Relaxed structures: Pt2NiCuAl4

In Pt2NiCuAl4, a fraction x of the Cu atoms was replaced by Ag. Every composition used one cell of 16 atoms with 2 of these sites, and the atoms and the lattice relaxed.

Pt2NiCuAl4 (Amm2), relaxed in PBE:
{"group": "Amm2", "cell": {"a": 3.152, "b": 5.928, "c": 11.788}, "sites": [["Al", "4e", 0.5, 0.2336, 0.3776], ["Al", "4e", 0.5, 0.242, 0.622], ["Cu", "2a", 0, 0, 0.2461], ["Ni", "2a", 0, 0, 0.5022], ["Pt", "2a", 0, 0, 0.001], ["Pt", "2a", 0, 0, 0.7515]]}

Pt2NiAgAl4 (Amm2), relaxed in PBE:
{"group": "Amm2", "cell": {"a": 3.021, "b": 6.209, "c": 12.388}, "sites": [["Ag", "2a", 0, 0, 0.2496], ["Al", "4e", 0.5, 0.221, 0.6148], ["Al", "4e", 0.5, 0.2464, 0.8839], ["Ni", "2a", 0, 0, 0.4878], ["Pt", "2a", 0, 0, 0.0118], ["Pt", "2a", 0, 0, 0.7534]]}
